Relaxed structures: FeCu3

In FeCu3, every Fe atom was replaced by Mn or Os. Each began in the structure of FeCu3, and the atoms and the lattice relaxed within its symmetry.

OsCu3 (P4/mmm), relaxed in PBE (Quantum ESPRESSO):
{"group": "P4/mmm", "cell": {"a": 2.588, "c": 7.559}, "sites": [["Cu", "1b", 0, 0, 0.5], ["Cu", "2h", 0.5, 0.5, 0.2593], ["Os", "1a", 0, 0, 0]]}

OsCu3 (P4/mmm), held on the lattice of FeCu3, relaxed in PBE (Quantum ESPRESSO):
{"group": "P4/mmm", "cell": {"a": 2.54, "c": 7.374}, "sites": [["Cu", "1b", 0, 0, 0.5], ["Cu", "2h", 0.5, 0.5, 0.262], ["Os", "1a", 0, 0, 0]]}
